Relaxed structures: MgZn3O4

In MgZn3O4, every O atom was replaced by S, Se or Te. Each began in the structure of MgZn3O4, and the atoms and the lattice relaxed within its symmetry.

MgZn3S4 (Cm), relaxed in PBE (VASP):
{"group": "Cm", "cell": {"a": 14.411, "b": 3.895, "c": 6.748, "beta": 117.87}, "sites": [["Mg", "2a", 0.2493, 0.5, 0.4176], ["S", "2a", 0.0569, 0.5, 0.2253], ["S", "2a", 0.0614, 0, 0.7264], ["S", "2a", 0.3106, 0.5, 0.1363], ["S", "2a", 0.3156, 0, 0.6564], ["Zn", "2a", 0.0007, 0.5, 0.8349], ["Zn", "2a", 0.2487, 0, 0.9135], ["Zn", "2a", 0.4963, 0.5, 0.329]]}

MgZn3Se4 (Cm), relaxed in PBE (VASP):
{"group": "Cm", "cell": {"a": 15.198, "b": 4.101, "c": 7.104, "beta": 117.82}, "sites": [["Mg", "2a", 0.251, 0, 0.5826], ["Se", "2a", 0.184, 0.5, 0.3434], ["Se", "2a", 0.1894, 0, 0.8638], ["Se", "2a", 0.4384, 0.5, 0.2734], ["Se", "2a", 0.4432, 0, 0.7744], ["Zn", "2a", 0.0041, 0, 0.6712], ["Zn", "2a", 0.2515, 0.5, 0.0869], ["Zn", "2a", 0.4991, 0, 0.1647]]}

MgZn3Te4 (Cm), relaxed in PBE (VASP):
{"group": "Cm", "cell": {"a": 16.435, "b": 4.418, "c": 7.664, "beta": 117.72}, "sites": [["Mg", "2a", 0.2518, 0, 0.5835], ["Te", "2a", 0.1829, 0.5, 0.3409], ["Te", "2a", 0.1892, 0, 0.8647], ["Te", "2a", 0.438, 0.5, 0.2733], ["Te", "2a", 0.4441, 0, 0.7752], ["Zn", "2a", 0.0046, 0, 0.671], ["Zn", "2a", 0.2518, 0.5, 0.0872], ["Zn", "2a", 0.4985, 0, 0.1647]]}
